Relaxed structures: CuAlO2

Films of CuAlO2 with (11-20) faces were cut to different thicknesses. Each has the bulk's composition, and bare surfaces. The in-plane lattice was held at the bulk's, and all atoms relaxed.

CuAlO2 (R-3m), relaxed in r2SCAN+D3(BJ):
{"group": "R-3m", "cell": {"a": 2.831, "c": 16.908}, "sites": [["Al", "3b", 0, 0, 0.5], ["Cu", "3a", 0, 0, 0], ["O", "6c", 0, 0, 0.1097]]}

The (11-20) surface of CuAlO2 (R-3m), 5.7 Å film, relaxed in HSE06:
16
Lattice="5.8794 -0.0001 0 -1.3861 4.7464 0 0 0 17.2745" pbc="T T F"
O 3.451 1.64 6.426
Cu -0.693 2.373 6.399
O 1.043 3.107 6.426
Al 2.94 0 6.793
Al 2.247 2.373 7.669
Cu 0 0 7.971
O 1.732 0.613 7.961
O 2.761 4.133 7.961
O 3.454 1.76 9.313
Cu -0.693 2.373 9.304
O 1.039 2.987 9.313
Al 2.94 0 9.606
Al 2.247 2.373 10.481
O 1.736 0.733 10.848
O 2.758 4.013 10.848
Cu 0 0 10.876

The (11-20) surface of CuAlO2 (R-3m), 5.7 Å film, relaxed in PBEsol:
16
Lattice="5.869 -0.0001 0 -1.3836 4.7379 0 0 0 17.2745" pbc="T T F"
O 3.452 1.658 6.439
O 1.033 3.08 6.439
Cu -0.692 2.369 6.533
Al 2.935 0 6.77
Al 2.243 2.369 7.704
Cu 0 0 8.024
O 1.732 0.594 7.971
O 2.754 4.143 7.971
O 3.445 1.774 9.303
Cu -0.692 2.369 9.251
O 1.04 2.963 9.303
Al 2.935 0 9.571
Al 2.243 2.369 10.504
Cu 0 0 10.742
O 1.725 0.711 10.836
O 2.76 4.027 10.836

The (11-20) surface of CuAlO2 (R-3m), 5.7 Å film, relaxed in r2SCAN:
16
Lattice="5.8817 0.0065 0 -1.3813 4.73 0 0 0 17.2745" pbc="T T F"
O 3.458 1.652 6.443
O 1.043 3.084 6.443
Cu -0.691 2.365 6.508
Al 2.941 0.003 6.779
Al 2.25 2.368 7.695
Cu 0 0 8.01
O 1.739 0.601 7.967
O 2.762 4.135 7.967
O 3.452 1.77 9.308
Cu -0.691 2.365 9.264
O 1.048 2.966 9.308
Al 2.941 0.003 9.579
Al 2.25 2.368 10.496
Cu 0 0 10.766
O 1.733 0.719 10.831
O 2.767 4.017 10.831

The (11-20) surface of CuAlO2 (R-3m), 5.7 Å film, relaxed in r2SCAN+D3(BJ):
16
Lattice="5.8682 0.0106 0 -1.3748 4.7077 0 0 0 17.2745" pbc="T T F"
O 3.45 1.652 6.443
O 1.044 3.067 6.443
Cu -0.687 2.354 6.514
Al 2.934 0.005 6.775
Al 2.247 2.359 7.704
Cu 0 0 8.013
O 1.737 0.596 7.97
O 2.757 4.123 7.97
O 3.444 1.769 9.305
Cu -0.687 2.354 9.262
O 1.049 2.949 9.305
Al 2.934 0.005 9.571
Al 2.247 2.359 10.5
Cu 0 0 10.761
O 1.731 0.713 10.832
O 2.762 4.005 10.832

The (11-20) surface of CuAlO2 (R-3m), 7.1 Å film, relaxed in HSE06:
20
Lattice="5.8794 -0.0001 0 -1.3861 4.7464 0 0 0 18.6994" pbc="T T F"
Cu -0.693 2.373 6.426
O 3.447 1.66 6.452
O 1.047 3.086 6.452
Al 2.94 0 6.709
Al 2.247 2.373 7.819
Cu 0 0 7.943
O 1.751 0.567 7.941
O 2.743 4.179 7.941
Al 2.94 0 9.35
O 3.398 1.826 9.35
Cu -0.693 2.373 9.35
O 1.095 2.921 9.35
Cu 0 0 10.756
O 1.751 0.567 10.758
O 2.743 4.179 10.758
Al 2.247 2.373 10.88
Al 2.94 0 11.99
O 3.447 1.66 12.247
O 1.047 3.086 12.247
Cu -0.693 2.373 12.274

The (11-20) surface of CuAlO2 (R-3m), 7.1 Å film, relaxed in PBEsol:
20
Lattice="5.869 -0.0001 0 -1.3836 4.7379 0 0 0 18.6994" pbc="T T F"
O 3.448 1.676 6.465
O 1.037 3.061 6.465
Cu -0.692 2.369 6.561
Al 2.935 0 6.696
Al 2.243 2.369 7.824
O 1.742 0.561 7.943
O 2.744 4.177 7.943
Cu 0 0 7.994
Al 2.935 0 9.35
O 3.394 1.829 9.35
Cu -0.692 2.369 9.35
O 1.091 2.908 9.35
Cu 0 0 10.705
O 1.742 0.561 10.757
O 2.744 4.177 10.757
Al 2.243 2.369 10.875
Al 2.935 0 12.004
Cu -0.692 2.369 12.138
O 3.448 1.676 12.234
O 1.037 3.061 12.234

The (11-20) surface of CuAlO2 (R-3m), 7.1 Å film, relaxed in r2SCAN:
20
Lattice="5.8817 0.0065 0 -1.3813 4.73 0 0 0 18.6994" pbc="T T F"
O 3.454 1.671 6.47
Cu -0.691 2.365 6.535
O 1.046 3.066 6.47
Al 2.941 0.003 6.704
Al 2.25 2.368 7.826
O 1.752 0.564 7.944
O 2.749 4.172 7.944
Cu 0 0 7.984
Al 2.941 0.003 9.35
O 3.401 1.828 9.35
Cu -0.691 2.365 9.35
O 1.1 2.909 9.35
Cu 0 0 10.716
O 1.752 0.564 10.755
O 2.749 4.172 10.755
Al 2.25 2.368 10.874
Al 2.941 0.003 11.995
O 3.454 1.671 12.229
Cu -0.691 2.365 12.164
O 1.046 3.066 12.229

The (11-20) surface of CuAlO2 (R-3m), 7.1 Å film, relaxed in r2SCAN+D3(BJ):
20
Lattice="5.8682 0.0106 0 -1.3748 4.7077 0 0 0 18.6994" pbc="T T F"
O 3.447 1.67 6.471
Cu -0.687 2.354 6.545
O 1.047 3.048 6.471
Al 2.934 0.005 6.705
Al 2.247 2.359 7.829
O 1.748 0.562 7.947
O 2.746 4.157 7.947
Cu 0 0 7.991
Al 2.934 0.005 9.35
O 3.395 1.823 9.35
Cu -0.687 2.354 9.35
O 1.098 2.895 9.35
Cu 0 0 10.708
O 1.748 0.562 10.752
O 2.746 4.157 10.752
Al 2.247 2.359 10.87
Al 2.934 0.005 11.995
O 3.447 1.67 12.228
Cu -0.687 2.354 12.154
O 1.047 3.048 12.228

The (11-20) surface of CuAlO2 (R-3m), 8.5 Å film, relaxed in HSE06:
24
Lattice="5.8794 -0.0001 0 -1.3861 4.7464 0 0 0 20.1242" pbc="T T F"
O 3.445 1.655 6.444
Cu -0.693 2.373 6.417
O 1.049 3.091 6.444
Al 2.94 0 6.74
Al 2.247 2.373 7.772
Cu 0 0 7.963
O 1.748 0.57 7.959
O 2.745 4.176 7.959
O 3.402 1.832 9.314
Cu -0.693 2.373 9.311
O 1.091 2.915 9.314
Al 2.94 0 9.433
Al 2.247 2.373 10.691
Cu 0 0 10.813
O 1.784 0.541 10.81
O 2.709 4.205 10.81
O 3.439 1.803 12.166
Cu -0.693 2.373 12.162
O 1.055 2.943 12.166
Al 2.94 0 12.352
Al 2.247 2.373 13.384
Cu 0 0 13.707
O 1.742 0.718 13.681
O 2.752 4.029 13.681

The (11-20) surface of CuAlO2 (R-3m), 8.5 Å film, relaxed in PBEsol:
24
Lattice="5.869 -0.0001 0 -1.3836 4.7379 0 0 0 20.1242" pbc="T T F"
O 3.448 1.671 6.457
O 1.038 3.067 6.457
Cu -0.692 2.369 6.554
Al 2.935 0 6.727
Al 2.243 2.369 7.783
Cu 0 0 8.024
O 1.741 0.564 7.964
O 2.745 4.174 7.964
O 3.4 1.834 9.316
Cu -0.692 2.369 9.315
O 1.085 2.904 9.316
Al 2.935 0 9.425
Al 2.243 2.369 10.699
Cu 0 0 10.809
O 1.777 0.535 10.808
O 2.708 4.203 10.808
Cu -0.692 2.369 12.1
O 3.437 1.805 12.161
O 1.049 2.932 12.161
Al 2.935 0 12.341
Al 2.243 2.369 13.398
Cu 0 0 13.57
O 1.73 0.698 13.667
O 2.756 4.04 13.667

The (11-20) surface of CuAlO2 (R-3m), 8.5 Å film, relaxed in r2SCAN:
24
Lattice="5.8817 0.0065 0 -1.3813 4.73 0 0 0 20.1242" pbc="T T F"
O 3.453 1.666 6.464
Cu -0.691 2.365 6.53
O 1.048 3.071 6.464
Al 2.941 0.003 6.736
Al 2.25 2.368 7.785
Cu 0 0 8.01
O 1.75 0.567 7.965
O 2.751 4.17 7.965
O 3.406 1.833 9.319
Cu -0.691 2.365 9.315
O 1.095 2.904 9.319
Al 2.941 0.003 9.428
Al 2.25 2.368 10.696
Cu 0 0 10.809
O 1.785 0.539 10.805
O 2.715 4.198 10.805
Cu -0.691 2.365 12.114
O 3.441 1.805 12.16
O 1.059 2.932 12.16
Al 2.941 0.003 12.339
Al 2.25 2.368 13.388
Cu 0 0 13.594
O 1.738 0.706 13.661
O 2.762 4.031 13.661

The (11-20) surface of CuAlO2 (R-3m), 8.5 Å film, relaxed in r2SCAN+D3(BJ):
24
Lattice="5.8682 0.0106 0 -1.3748 4.7077 0 0 0 20.1242" pbc="T T F"
O 3.445 1.665 6.468
Cu -0.687 2.354 6.544
O 1.048 3.054 6.468
Al 2.934 0.005 6.738
Al 2.247 2.359 7.793
Cu 0 0 8.025
O 1.746 0.564 7.97
O 2.747 4.155 7.97
O 3.4 1.829 9.321
Cu -0.687 2.354 9.322
O 1.093 2.89 9.321
Al 2.934 0.005 9.428
Al 2.247 2.359 10.696
Cu 0 0 10.802
O 1.781 0.536 10.803
O 2.713 4.182 10.803
Cu -0.687 2.354 12.1
O 3.435 1.801 12.154
O 1.059 2.918 12.154
Al 2.934 0.005 12.331
Al 2.247 2.359 13.386
Cu 0 0 13.581
O 1.735 0.7 13.656
O 2.758 4.018 13.656

The (11-20) surface of CuAlO2 (R-3m), 10.0 Å film, relaxed in HSE06:
28
Lattice="5.8794 -0.0001 0 -1.3861 4.7464 0 0 0 21.5491" pbc="T T F"
O 3.446 1.659 6.446
Cu -0.693 2.373 6.419
O 1.047 3.088 6.446
Al 2.94 0 6.721
Al 2.247 2.373 7.794
O 1.75 0.568 7.947
O 2.744 4.179 7.947
Cu 0 0 7.951
O 3.399 1.837 9.331
Cu -0.693 2.373 9.33
O 1.095 2.91 9.331
Al 2.94 0 9.388
Cu 0 0 10.775
O 1.783 0.526 10.775
Al 2.247 2.373 10.775
O 2.71 4.22 10.775
Al 2.94 0 12.161
O 3.399 1.837 12.218
Cu -0.693 2.373 12.219
O 1.095 2.91 12.218
Cu 0 0 13.598
O 1.75 0.568 13.603
O 2.744 4.179 13.603
Al 2.247 2.373 13.755
Al 2.94 0 14.828
O 3.446 1.659 15.103
Cu -0.693 2.373 15.13
O 1.047 3.088 15.103

The (11-20) surface of CuAlO2 (R-3m), 10.0 Å film, relaxed in PBEsol:
28
Lattice="5.869 -0.0001 0 -1.3836 4.7379 0 0 0 21.5491" pbc="T T F"
O 3.448 1.674 6.461
O 1.037 3.064 6.461
Cu -0.692 2.369 6.558
Al 2.935 0 6.71
Al 2.243 2.369 7.803
Cu 0 0 8.013
O 1.742 0.562 7.952
O 2.744 4.176 7.952
O 3.397 1.839 9.334
Cu -0.692 2.369 9.336
O 1.089 2.899 9.334
Al 2.935 0 9.385
Cu 0 0 10.775
O 1.773 0.523 10.775
Al 2.243 2.369 10.775
O 2.712 4.215 10.775
Al 2.935 0 12.164
O 3.397 1.839 12.215
Cu -0.692 2.369 12.213
O 1.089 2.899 12.215
Cu 0 0 13.536
O 1.742 0.562 13.597
O 2.744 4.176 13.597
Al 2.243 2.369 13.746
Al 2.935 0 14.839
Cu -0.692 2.369 14.991
O 3.448 1.674 15.088
O 1.037 3.064 15.088

The (11-20) surface of CuAlO2 (R-3m), 10.0 Å film, relaxed in r2SCAN:
28
Lattice="5.8817 0.0065 0 -1.3813 4.73 0 0 0 21.5491" pbc="T T F"
O 3.454 1.669 6.468
Cu -0.691 2.365 6.533
O 1.047 3.068 6.468
Al 2.941 0.003 6.721
Al 2.25 2.368 7.807
Cu 0 0 8.001
O 1.751 0.565 7.955
O 2.749 4.172 7.955
O 3.403 1.837 9.337
Cu -0.691 2.365 9.338
O 1.098 2.899 9.337
Al 2.941 0.003 9.389
Cu 0 0 10.775
O 1.783 0.525 10.775
Al 2.25 2.368 10.775
O 2.718 4.211 10.775
Al 2.941 0.003 12.16
O 3.403 1.837 12.212
Cu -0.691 2.365 12.211
O 1.098 2.899 12.212
Cu 0 0 13.548
O 1.751 0.565 13.594
O 2.749 4.172 13.594
Al 2.25 2.368 13.742
Al 2.941 0.003 14.828
Cu -0.691 2.365 15.016
O 3.454 1.669 15.081
O 1.047 3.068 15.081

The (11-20) surface of CuAlO2 (R-3m), 10.0 Å film, relaxed in r2SCAN+D3(BJ):
28
Lattice="5.8682 0.0106 0 -1.3748 4.7077 0 0 0 21.5491" pbc="T T F"
O 3.446 1.668 6.476
O 1.047 3.051 6.476
Cu -0.687 2.354 6.551
Al 2.934 0.005 6.726
Al 2.247 2.359 7.816
Cu 0 0 8.019
O 1.747 0.562 7.963
O 2.746 4.156 7.963
O 3.397 1.833 9.342
Cu -0.687 2.354 9.349
O 1.096 2.886 9.342
Al 2.934 0.005 9.392
Cu 0 0 10.775
O 1.778 0.524 10.775
Al 2.247 2.359 10.775
O 2.716 4.195 10.775
Al 2.934 0.005 12.157
O 3.397 1.833 12.207
Cu -0.687 2.354 12.2
O 1.096 2.886 12.207
Cu 0 0 13.53
O 1.747 0.562 13.586
O 2.746 4.156 13.586
Al 2.247 2.359 13.733
Al 2.934 0.005 14.823
Cu -0.687 2.354 14.998
O 3.446 1.668 15.073
O 1.047 3.051 15.073
